Computed properties of TiMoNH (R3m)

The starting structure is that of VN (Fm-3m), with V replaced by equal parts of Ti and Mo and half of the N replaced by H in one ordered arrangement.

The geometry is from PBE (VASP, 520 eV cutoff) under symmetry constraints. Values from the machine-learned potential PET-OMat-S follow a separate relaxation.

Computing times, on virtual CPUs of a shared server
Method | k-points | One run
PBE (VASP) | 14×14×14 | 85 s on 1 CPU
PET-OMat-S | n/a | under 1 s on 1 CPU
One run is the wall time to compute the 4-atom cell from scratch, at fixed geometry with those k-points, plus any analysis of its bands, orbitals and charges, which differs between methods.

The density of states is a broadened average over interpolated bands, and can be 20% or more from the value at the Fermi level itself. The Fermi velocity is from interpolated bands, which at times puts it 10 to 20% too low.

Formation energy (eV/atom): PBE gives −0.697, PET-OMat-S gives −0.736
Volume per atom (Å³): PBE gives 9.38, PET-OMat-S gives 9.34
Bulk modulus (GPa): PET-OMat-S gives 247
Density of states at E_F (states/eV per atom): PBE gives 0.47
Mean Fermi velocity (10⁵ m/s): PBE gives 3.6

It has no band gap in PBE, and the states at the Fermi level are mainly Ti d and Mo d.

At 0 K, PET-OMat-S finds no imaginary vibration in a supercell of 32 atoms.

{"space_group": "R3m (No. 160, hexagonal axes)", "abc_angstrom": [2.956, 2.956, 14.866], "angles": [90, 90, 120], "sites": [["H", "3a", 0, 0, 0.2468], ["N", "3a", 0, 0, 0.7517], ["Ti", "3a", 0, 0, 0.5011], ["Mo", "3a", 0, 0, 0.0005]]}